Relaxed structures: SrLa3Mg4

The La and Sr atoms of SrLa3Mg4 were arranged in different patterns on the sites that they share. All patterns used one cell of 16 atoms with 8 of these sites, and the atoms and the lattice relaxed.

SrLa3Mg4 (P4/mmm), relaxed in r2SCAN:
{"group": "P4/mmm", "cell": {"a": 5.715, "c": 8.029}, "sites": [["La", "1b", 0, 0, 0.5], ["La", "1c", 0.5, 0.5, 0], ["La", "1d", 0.5, 0.5, 0.5], ["Mg", "4i", 0, 0.5, 0.2585], ["Sr", "1a", 0, 0, 0]]}

SrLa3Mg4 (I41/amd), relaxed in r2SCAN:
{"group": "I4_1/amd", "origin": 2, "cell": {"a": 8.014, "c": 16.301}, "sites": [["La", "4b", 0, 0.25, 0.375], ["La", "8e", 0, 0.25, 0.1204], ["Mg", "16f", 0.2354, 0, 0.5], ["Sr", "4a", 0, 0.25, 0.875]]}

SrLa3Mg4 (I41/amd), relaxed in PBEsol:
{"group": "I4_1/amd", "origin": 2, "cell": {"a": 7.897, "c": 15.915}, "sites": [["La", "4b", 0, 0.25, 0.375], ["La", "8e", 0, 0.25, 0.1214], ["Mg", "16f", 0.238, 0, 0.5], ["Sr", "4a", 0, 0.25, 0.875]]}

SrLa3Mg4 (I4/mmm), relaxed in r2SCAN:
{"group": "I4/mmm", "cell": {"a": 8.029, "c": 16.237}, "sites": [["La", "4e", 0, 0, 0.368], ["La", "8g", 0, 0.5, 0.1262], ["Mg", "8f", 0.25, 0.25, 0.25], ["Mg", "8h", 0.233, 0.233, 0.5], ["Sr", "4e", 0, 0, 0.1204]]}

SrLa3Mg4 (I4/mmm), relaxed in PBEsol:
{"group": "I4/mmm", "cell": {"a": 7.904, "c": 15.868}, "sites": [["La", "4e", 0, 0, 0.3698], ["La", "8g", 0, 0.5, 0.1258], ["Mg", "8f", 0.25, 0.25, 0.25], ["Mg", "8h", 0.2361, 0.2361, 0.5], ["Sr", "4e", 0, 0, 0.1211]]}

SrLa3Mg4 (Cmmm), relaxed in r2SCAN:
{"group": "Cmmm", "cell": {"a": 8.02, "b": 16.355, "c": 3.993}, "sites": [["La", "2a", 0, 0, 0], ["La", "4i", 0, 0.2558, 0], ["Mg", "8q", 0.2314, 0.1293, 0.5], ["Sr", "2b", 0, 0.5, 0]]}

SrLa3Mg4 (Cmmm), relaxed in PBEsol:
{"group": "Cmmm", "cell": {"a": 7.92, "b": 16.026, "c": 3.911}, "sites": [["La", "2a", 0, 0, 0], ["La", "4i", 0, 0.2547, 0], ["Mg", "8q", 0.2349, 0.129, 0.5], ["Sr", "2b", 0, 0.5, 0]]}
